Monoclinic Zr3RuSi3 from first principles

Zr3RuSi3 was built from Zr3CoSi3 (C2/m) by replacing Co by Ru.

We optimised the atoms and lattice with plane-wave r2SCAN in VASP, keeping the symmetry. For comparison we relaxed it with PBEsol (Quantum ESPRESSO) and the machine-learned potential PET-OMat-S.

Computing times, on virtual CPUs of a shared Intel Xeon server
Method | k-points | One run
r2SCAN (VASP) | 9×9×3 | not given
r2SCAN (GPAW) | 9×9×3 | 21 min on 8 CPUs
PBEsol (Quantum ESPRESSO) | 9×9×3 | not given
PET-OMat-S | n/a | under 1 s on 1 CPU
PBEsol+DMFT (w2dynamics) | 10×10×10 | not given
One run is the wall time to compute the 14-atom cell from scratch, at fixed geometry with those k-points, plus any analysis of its bands, orbitals and charges, which differs between methods. DMFT's k-points and times are for primitive cells, which can have fewer atoms, and one run covers its bands and all the iterations of its loop.

The density of states is a broadened average over interpolated bands, and can be 20% or more from the value at the Fermi level itself.

Property | r2SCAN | PBEsol | PET-OMat-S
Formation energy (eV/atom) | −0.975 | −0.988 | −0.916
Volume per atom (Å³) | 17.20 | 16.84 | 17.29
Bulk modulus (GPa) | n/a | n/a | 152
Density of states within 0.4 eV of E_F (states/eV per atom) | 0.46 | 0.49 | n/a

It has no band gap in r2SCAN, and the states at the Fermi level are mainly Zr d and Ru d. Dynamical mean-field theory (PBEsol+DMFT in w2dynamics; U = 4.7 eV and J = 0.62 eV on Ru d) describes the paramagnet at 600 K. Such results depend on U and J. The paramagnet is a Fermi liquid. It has a mass enhancement of 1.0 and no large unscreened d moment.

At 0 K, PET-OMat-S finds no imaginary vibration in a supercell of 56 atoms.

data_Zr3RuSi3
_symmetry_space_group_name_H-M 'C2/m'
_symmetry_Int_Tables_number 12
_cell_length_a 10.054
_cell_length_b 3.949
_cell_length_c 12.941
_cell_angle_alpha 90
_cell_angle_beta 110.43
_cell_angle_gamma 90
loop_
_atom_site_label
_atom_site_fract_x
_atom_site_fract_y
_atom_site_fract_z
Si1 0.37 0 0.4503
Si2 0.6146 0 0.0737
Si3 0.5375 0 0.2349
Ru1 0.2611 0 0.5889
Zr1 0.0197 0 0.3759
Zr2 0.8951 0 0.0799
Zr3 0.2422 0 0.2236